Relaxed structures: SiGeO4

In SiGeO4, every Ge atom was replaced by V, Nb or Hf. Each began in the structure of SiGeO4, and the atoms and the lattice relaxed within its symmetry.

VSiO4 (I41md), spin-polarized, relaxed in r2SCAN (VASP):
{"group": "I4_1md", "cell": {"a": 6.053, "c": 5.738}, "sites": [["O", "8b", 0, 0.1956, 0.4809], ["O", "8b", 0, 0.1976, 0.0244], ["Si", "4a", 0, 0, 0.2471], ["V", "4a", 0, 0, 0.7424]]}

NbSiO4 (I41md), relaxed in PBEsol (VASP):
{"group": "I4_1md", "cell": {"a": 6.229, "c": 6.002}, "sites": [["Nb", "4a", 0, 0, 0.7413], ["O", "8b", 0, 0.1913, 0.0342], ["O", "8b", 0, 0.1957, 0.4721], ["Si", "4a", 0, 0, 0.246]]}

NbSiO4 (I41md), held on the lattice of SiGeO4, relaxed in r2SCAN (VASP):
{"group": "I4_1md", "cell": {"a": 6.082, "c": 5.556}, "sites": [["Nb", "4a", 0, 0, 0.7416], ["O", "8b", 0, 0.1929, 0.0351], ["O", "8b", 0, 0.203, 0.4696], ["Si", "4a", 0, 0, 0.2489]]}

NbSiO4 (I41md), held on the lattice of SiGeO4, relaxed in PBEsol (VASP):
{"group": "I4_1md", "cell": {"a": 6.096, "c": 5.576}, "sites": [["Nb", "4a", 0, 0, 0.7415], ["O", "8b", 0, 0.1929, 0.0339], ["O", "8b", 0, 0.2032, 0.4707], ["Si", "4a", 0, 0, 0.2493]]}
